Relaxed structures: Ga6P4AsSb

In Ga6P4AsSb, one P atom in 16 (site 4 of 4) was replaced by Ge or Te. All runs used one cell of 48 atoms, in which the atoms and the lattice relaxed.

Ga6P4AsSb (P3m1), relaxed in r2SCAN:
{"group": "P3m1", "cell": {"a": 3.96, "c": 19.427}, "sites": [["As", "1b", "1/3", "2/3", 0.0468], ["Ga", "1a", 0, 0, 0.333], ["Ga", "1a", 0, 0, 0.8435], ["Ga", "1b", "1/3", "2/3", 0.173], ["Ga", "1b", "1/3", "2/3", 0.6523], ["Ga", "1c", "2/3", "1/3", 0.0037], ["Ga", "1c", "2/3", "1/3", 0.4933], ["P", "1a", 0, 0, 0.2113], ["P", "1b", "1/3", "2/3", 0.5317], ["P", "1c", "2/3", "1/3", 0.3715], ["P", "1c", "2/3", "1/3", 0.8821], ["Sb", "1a", 0, 0, 0.7078]]}

Ga6P4AsSb (P3m1), relaxed in PBEsol:
{"group": "P3m1", "cell": {"a": 3.952, "c": 19.388}, "sites": [["As", "1b", "1/3", "2/3", 0.0471], ["Ga", "1a", 0, 0, 0.3329], ["Ga", "1a", 0, 0, 0.8446], ["Ga", "1b", "1/3", "2/3", 0.1734], ["Ga", "1b", "1/3", "2/3", 0.6514], ["Ga", "1c", "2/3", "1/3", 0.0038], ["Ga", "1c", "2/3", "1/3", 0.4929], ["P", "1a", 0, 0, 0.2112], ["P", "1b", "1/3", "2/3", 0.531], ["P", "1c", "2/3", "1/3", 0.3712], ["P", "1c", "2/3", "1/3", 0.8821], ["Sb", "1a", 0, 0, 0.7085]]}

Ga6P4AsSb (P3m1), relaxed in r2SCAN+D3(BJ):
{"group": "P3m1", "cell": {"a": 3.941, "c": 19.334}, "sites": [["As", "1c", "2/3", "1/3", 0.0469], ["Ga", "1a", 0, 0, 0.0037], ["Ga", "1a", 0, 0, 0.4933], ["Ga", "1b", "1/3", "2/3", 0.333], ["Ga", "1b", "1/3", "2/3", 0.8436], ["Ga", "1c", "2/3", "1/3", 0.173], ["Ga", "1c", "2/3", "1/3", 0.6522], ["P", "1a", 0, 0, 0.3715], ["P", "1a", 0, 0, 0.882], ["P", "1b", "1/3", "2/3", 0.2112], ["P", "1c", "2/3", "1/3", 0.5316], ["Sb", "1b", "1/3", "2/3", 0.708]]}

Ga6P4AsSb (P3m1), relaxed in r2SCAN0:
{"group": "P3m1", "cell": {"a": 3.941, "c": 19.369}, "sites": [["As", "1b", "1/3", "2/3", 0.0467], ["Ga", "1a", 0, 0, 0.333], ["Ga", "1a", 0, 0, 0.8434], ["Ga", "1b", "1/3", "2/3", 0.1728], ["Ga", "1b", "1/3", "2/3", 0.6525], ["Ga", "1c", "2/3", "1/3", 0.0036], ["Ga", "1c", "2/3", "1/3", 0.4934], ["P", "1a", 0, 0, 0.2112], ["P", "1b", "1/3", "2/3", 0.5319], ["P", "1c", "2/3", "1/3", 0.3716], ["P", "1c", "2/3", "1/3", 0.882], ["Sb", "1a", 0, 0, 0.708]]}

Ga6P4AsSb (P3m1), relaxed in HSE06:
{"group": "P3m1", "cell": {"a": 3.967, "c": 19.489}, "sites": [["As", "1c", "2/3", "1/3", 0.0468], ["Ga", "1a", 0, 0, 0.3331], ["Ga", "1a", 0, 0, 0.8434], ["Ga", "1b", "1/3", "2/3", 0.0035], ["Ga", "1b", "1/3", "2/3", 0.4934], ["Ga", "1c", "2/3", "1/3", 0.173], ["Ga", "1c", "2/3", "1/3", 0.6524], ["P", "1a", 0, 0, 0.2113], ["P", "1b", "1/3", "2/3", 0.3716], ["P", "1b", "1/3", "2/3", 0.8819], ["P", "1c", "2/3", "1/3", 0.5318], ["Sb", "1a", 0, 0, 0.7079]]}

Ge substituting for P (site 4 of 4) in Ga6P4AsSb (P3m1), 1 in 16, spin-polarized, relaxed in r2SCAN:
{"group": "P3m1", "cell": {"a": 7.91, "c": 19.557}, "sites": [["As", "1c", "2/3", "1/3", 0.9525], ["As", "3d", 0.1684, 0.3367, 0.9533], ["Ga", "1a", 0, 0, 0.1548], ["Ga", "1a", 0, 0, 0.6663], ["Ga", "1b", "1/3", "2/3", 0.5085], ["Ga", "1b", "1/3", "2/3", 0.9984], ["Ga", "1c", "2/3", "1/3", 0.3488], ["Ga", "1c", "2/3", "1/3", 0.826], ["Ga", "3d", 0.1667, 0.3334, 0.35], ["Ga", "3d", 0.1672, 0.3345, 0.827], ["Ga", "3d", 0.3325, 0.1663, 0.9951], ["Ga", "3d", 0.3355, 0.1678, 0.5077], ["Ga", "3d", 0.5003, 0.0006, 0.1552], ["Ga", "3d", 0.5005, 0.0009, 0.6677], ["Ge", "1a", 0, 0, 0.7886], ["P", "1b", "1/3", "2/3", 0.1191], ["P", "1b", "1/3", "2/3", 0.6291], ["P", "1c", "2/3", "1/3", 0.4672], ["P", "3d", 0.0015, 0.5008, 0.7891], ["P", "3d", 0.1666, 0.3333, 0.4691], ["P", "3d", 0.3335, 0.1668, 0.1171], ["P", "3d", 0.3344, 0.1672, 0.6275], ["Sb", "1a", 0, 0, 0.2912], ["Sb", "3d", 0.0004, 0.5002, 0.2911]]}

Ge substituting for P (site 4 of 4) in Ga6P4AsSb (P3m1), 1 in 16, spin-polarized, relaxed in PBEsol:
{"group": "P3m1", "cell": {"a": 7.888, "c": 19.513}, "sites": [["As", "1c", "2/3", "1/3", 0.9522], ["As", "3d", 0.1685, 0.3371, 0.9531], ["Ga", "1a", 0, 0, 0.1546], ["Ga", "1a", 0, 0, 0.6662], ["Ga", "1b", "1/3", "2/3", 0.5088], ["Ga", "1b", "1/3", "2/3", 0.9986], ["Ga", "1c", "2/3", "1/3", 0.349], ["Ga", "1c", "2/3", "1/3", 0.8257], ["Ga", "3d", 0.1667, 0.3334, 0.3503], ["Ga", "3d", 0.1673, 0.3347, 0.8266], ["Ga", "3d", 0.3324, 0.1662, 0.995], ["Ga", "3d", 0.3357, 0.1678, 0.5079], ["Ga", "3d", 0.5004, 0.0007, 0.155], ["Ga", "3d", 0.5005, 0.001, 0.6678], ["Ge", "1a", 0, 0, 0.7887], ["P", "1b", "1/3", "2/3", 0.1192], ["P", "1b", "1/3", "2/3", 0.6294], ["P", "1c", "2/3", "1/3", 0.4675], ["P", "3d", 0.0017, 0.5008, 0.7892], ["P", "3d", 0.1666, 0.3332, 0.4695], ["P", "3d", 0.3335, 0.1668, 0.1169], ["P", "3d", 0.3344, 0.1672, 0.6277], ["Sb", "1a", 0, 0, 0.2909], ["Sb", "3d", 0.0005, 0.5002, 0.2908]]}

Ge substituting for P (site 4 of 4) in Ga6P4AsSb (P3m1), 1 in 16, spin-polarized, relaxed in r2SCAN+D3(BJ):
{"group": "P3m1", "cell": {"a": 7.871, "c": 19.47}, "sites": [["As", "1c", "2/3", "1/3", 0.9524], ["As", "3d", 0.1684, 0.3368, 0.9533], ["Ga", "1a", 0, 0, 0.1545], ["Ga", "1a", 0, 0, 0.6664], ["Ga", "1b", "1/3", "2/3", 0.5087], ["Ga", "1b", "1/3", "2/3", 0.9983], ["Ga", "1c", "2/3", "1/3", 0.3489], ["Ga", "1c", "2/3", "1/3", 0.826], ["Ga", "3d", 0.1667, 0.3334, 0.3501], ["Ga", "3d", 0.1672, 0.3344, 0.8269], ["Ga", "3d", 0.3325, 0.1662, 0.9949], ["Ga", "3d", 0.3355, 0.1678, 0.5079], ["Ga", "3d", 0.5003, 0.0007, 0.155], ["Ga", "3d", 0.5005, 0.0009, 0.6679], ["Ge", "1a", 0, 0, 0.7888], ["P", "1b", "1/3", "2/3", 0.1191], ["P", "1b", "1/3", "2/3", 0.6293], ["P", "1c", "2/3", "1/3", 0.4674], ["P", "3d", 0.0016, 0.5008, 0.7892], ["P", "3d", 0.1666, 0.3333, 0.4692], ["P", "3d", 0.3335, 0.1668, 0.117], ["P", "3d", 0.3344, 0.1672, 0.6276], ["Sb", "1a", 0, 0, 0.2909], ["Sb", "3d", 0.0005, 0.5002, 0.2908]]}

Te substituting for P (site 4 of 4) in Ga6P4AsSb (P3m1), 1 in 16, relaxed in r2SCAN:
{"group": "P3m1", "cell": {"a": 8.007, "c": 19.437}, "sites": [["As", "1c", "2/3", "1/3", 0.9539], ["As", "3d", 0.1682, 0.3363, 0.9569], ["Ga", "1a", 0, 0, 0.1562], ["Ga", "1a", 0, 0, 0.6516], ["Ga", "1b", "1/3", "2/3", 0.0012], ["Ga", "1b", "1/3", "2/3", 0.5048], ["Ga", "1c", "2/3", "1/3", 0.3463], ["Ga", "1c", "2/3", "1/3", 0.8279], ["Ga", "3d", 0.0023, 0.5011, 0.6651], ["Ga", "3d", 0.1666, 0.3332, 0.3469], ["Ga", "3d", 0.1837, 0.3675, 0.8323], ["Ga", "3d", 0.3352, 0.1676, 0.9973], ["Ga", "3d", 0.3353, 0.1677, 0.5039], ["Ga", "3d", 0.5004, 0.0009, 0.1568], ["P", "1b", "1/3", "2/3", 0.1215], ["P", "1b", "1/3", "2/3", 0.6275], ["P", "1c", "2/3", "1/3", 0.4667], ["P", "3d", 0.1666, 0.3332, 0.468], ["P", "3d", 0.3335, 0.1667, 0.1189], ["P", "3d", 0.3378, 0.1689, 0.6265], ["P", "3d", 0.5005, 0.0011, 0.7882], ["Sb", "1a", 0, 0, 0.2924], ["Sb", "3d", 0, 0.5, 0.2927], ["Te", "1a", 0, 0, 0.7894]]}

Te substituting for P (site 4 of 4) in Ga6P4AsSb (P3m1), 1 in 16, relaxed in PBEsol:
{"group": "P3m1", "cell": {"a": 7.985, "c": 19.382}, "sites": [["As", "1c", "2/3", "1/3", 0.9537], ["As", "3d", 0.1681, 0.3363, 0.957], ["Ga", "1a", 0, 0, 0.1561], ["Ga", "1a", 0, 0, 0.6515], ["Ga", "1b", "1/3", "2/3", 0.0014], ["Ga", "1b", "1/3", "2/3", 0.5047], ["Ga", "1c", "2/3", "1/3", 0.3465], ["Ga", "1c", "2/3", "1/3", 0.8276], ["Ga", "3d", 0.0023, 0.5012, 0.6649], ["Ga", "3d", 0.1666, 0.3331, 0.3471], ["Ga", "3d", 0.1838, 0.3677, 0.8322], ["Ga", "3d", 0.3352, 0.1676, 0.5039], ["Ga", "3d", 0.3352, 0.1676, 0.9973], ["Ga", "3d", 0.5005, 0.001, 0.1568], ["P", "1b", "1/3", "2/3", 0.1218], ["P", "1b", "1/3", "2/3", 0.6275], ["P", "1c", "2/3", "1/3", 0.467], ["P", "3d", 0.1666, 0.3331, 0.4682], ["P", "3d", 0.3334, 0.1667, 0.119], ["P", "3d", 0.3379, 0.169, 0.6266], ["P", "3d", 0.5008, 0.0017, 0.7879], ["Sb", "1a", 0, 0, 0.2922], ["Sb", "3d", 0.0001, 0.5, 0.2926], ["Te", "1a", 0, 0, 0.7893]]}

Te substituting for P (site 4 of 4) in Ga6P4AsSb (P3m1), 1 in 16, relaxed in r2SCAN+D3(BJ):
{"group": "P3m1", "cell": {"a": 7.965, "c": 19.346}, "sites": [["As", "1c", "2/3", "1/3", 0.9538], ["As", "3d", 0.1681, 0.3362, 0.9568], ["Ga", "1a", 0, 0, 0.1562], ["Ga", "1a", 0, 0, 0.6514], ["Ga", "1b", "1/3", "2/3", 0.0013], ["Ga", "1b", "1/3", "2/3", 0.505], ["Ga", "1c", "2/3", "1/3", 0.3464], ["Ga", "1c", "2/3", "1/3", 0.8277], ["Ga", "3d", 0.002, 0.501, 0.6651], ["Ga", "3d", 0.1666, 0.3333, 0.3471], ["Ga", "3d", 0.1837, 0.3673, 0.8321], ["Ga", "3d", 0.3351, 0.1675, 0.9973], ["Ga", "3d", 0.3354, 0.1677, 0.504], ["Ga", "3d", 0.5004, 0.0009, 0.1567], ["P", "1b", "1/3", "2/3", 0.1215], ["P", "1b", "1/3", "2/3", 0.6277], ["P", "1c", "2/3", "1/3", 0.4668], ["P", "3d", 0.1666, 0.3333, 0.4682], ["P", "3d", 0.3334, 0.1667, 0.1189], ["P", "3d", 0.3381, 0.169, 0.6266], ["P", "3d", 0.5009, 0.0017, 0.7881], ["Sb", "1a", 0, 0, 0.2923], ["Sb", "3d", 0.0001, 0.5001, 0.2925], ["Te", "1a", 0, 0, 0.7893]]}

Te substituting for P (site 4 of 4) in Ga6P4AsSb (P3m1), 1 in 16, relaxed in HSE06:
{"group": "P3m1", "cell": {"a": 7.998, "c": 19.521}, "sites": [["As", "1c", "2/3", "1/3", 0.9533], ["As", "3d", 0.1682, 0.3363, 0.9565], ["Ga", "1a", 0, 0, 0.1564], ["Ga", "1a", 0, 0, 0.6522], ["Ga", "1b", "1/3", "2/3", 0.0012], ["Ga", "1b", "1/3", "2/3", 0.5052], ["Ga", "1c", "2/3", "1/3", 0.3464], ["Ga", "1c", "2/3", "1/3", 0.8271], ["Ga", "3d", 0.0016, 0.5008, 0.6654], ["Ga", "3d", 0.1666, 0.3331, 0.3471], ["Ga", "3d", 0.1845, 0.369, 0.832], ["Ga", "3d", 0.335, 0.1675, 0.9973], ["Ga", "3d", 0.3351, 0.1675, 0.5044], ["Ga", "3d", 0.5005, 0.0009, 0.1573], ["P", "1b", "1/3", "2/3", 0.1214], ["P", "1b", "1/3", "2/3", 0.6276], ["P", "1c", "2/3", "1/3", 0.4666], ["P", "3d", 0.1667, 0.3333, 0.4679], ["P", "3d", 0.3337, 0.1668, 0.1188], ["P", "3d", 0.3376, 0.1688, 0.6266], ["P", "3d", 0.501, 0.002, 0.788], ["Sb", "1a", 0, 0, 0.2922], ["Sb", "3d", 0.0001, 0.5001, 0.2926], ["Te", "1a", 0, 0, 0.7894]]}
